Relaxed structures: HfC

In HfC, one Hf atom in 16 was replaced by Sc or Zr. All runs used one cell of 32 atoms, in which the atoms and the lattice relaxed.

Sc substituting for Hf in HfC (Fm-3m), 1 in 16, relaxed in PBEsol (GPAW):
{"group": "Im-3m", "cell": {"a": 9.235}, "sites": [["C", "8c", 0.25, 0.25, 0.25], ["C", "12d", 0, 0.25, 0.5], ["C", "12e", 0, 0, 0.2516], ["Hf", "6b", 0, 0, 0.5], ["Hf", "24h", 0, 0.2495, 0.2495], ["Sc", "2a", 0, 0, 0]]}

Sc substituting for Hf in HfC (Fm-3m), 1 in 16, relaxed in SCAN (VASP):
{"group": "Im-3m", "cell": {"a": 9.228}, "sites": [["C", "8c", 0.25, 0.25, 0.25], ["C", "12d", 0, 0.25, 0.5], ["C", "12e", 0, 0, 0.2527], ["Hf", "6b", 0, 0, 0.5], ["Hf", "24h", 0, 0.2495, 0.2495], ["Sc", "2a", 0, 0, 0]]}

Zr substituting for Hf in HfC (Fm-3m), 1 in 16, relaxed in PBEsol (GPAW):
{"group": "Im-3m", "cell": {"a": 9.242}, "sites": [["C", "8c", 0.25, 0.25, 0.25], ["C", "12d", 0, 0.25, 0.5], ["C", "12e", 0, 0, 0.2509], ["Hf", "6b", 0, 0, 0.5], ["Hf", "24h", 0, 0.2501, 0.2501], ["Zr", "2a", 0, 0, 0]]}

Zr substituting for Hf in HfC (Fm-3m), 1 in 16, relaxed in SCAN (VASP):
{"group": "Im-3m", "cell": {"a": 9.236}, "sites": [["C", "8c", 0.25, 0.25, 0.25], ["C", "12d", 0, 0.25, 0.5], ["C", "12e", 0, 0, 0.2518], ["Hf", "6b", 0, 0, 0.5], ["Hf", "24h", 0, 0.2503, 0.2503], ["Zr", "2a", 0, 0, 0]]}
